Relaxed structures: YLuSi2O7

In YLuSi2O7, every Lu atom was replaced by Al, Sc or La. Each began in the structure of YLuSi2O7, and the atoms and the lattice relaxed within its symmetry.

YLuSi2O7 (C2), relaxed in PBE (VASP):
{"group": "C2", "cell": {"a": 6.844, "b": 8.955, "c": 4.767, "beta": 102.07}, "sites": [["Lu", "2a", 0, 0.6886, 0], ["O", "2b", 0, 0.0161, 0.5], ["O", "4c", 0.117, 0.4989, 0.2846], ["O", "4c", 0.2265, 0.8473, 0.2222], ["O", "4c", 0.2432, 0.1489, 0.2158], ["Si", "4c", 0.2188, 0.0005, 0.4108], ["Y", "2a", 0, 0.3041, 0]]}

YLaSi2O7 (C2), relaxed in PBE (VASP):
{"group": "C2", "cell": {"a": 7.123, "b": 9.241, "c": 4.784, "beta": 101.13}, "sites": [["La", "2a", 0, 0.7042, 0], ["O", "2b", 0, 0.9648, 0.5], ["O", "4c", 0.1294, 0.5024, 0.2852], ["O", "4c", 0.2121, 0.1497, 0.2346], ["O", "4c", 0.2477, 0.3589, 0.7793], ["Si", "4c", 0.213, 0.9985, 0.4165], ["Y", "2a", 0, 0.3122, 0]]}

YLaSi2O7 (C2), held on the lattice of YLuSi2O7, relaxed in PBE (VASP):
{"group": "C2", "cell": {"a": 6.844, "b": 8.955, "c": 4.767, "beta": 102.07}, "sites": [["La", "2a", 0, 0.7127, 0], ["O", "2b", 0, 0.9582, 0.5], ["O", "4c", 0.1253, 0.5061, 0.2727], ["O", "4c", 0.217, 0.1508, 0.2382], ["O", "4c", 0.2351, 0.354, 0.76], ["Si", "4c", 0.2191, 0.9985, 0.4236], ["Y", "2a", 0, 0.3102, 0]]}
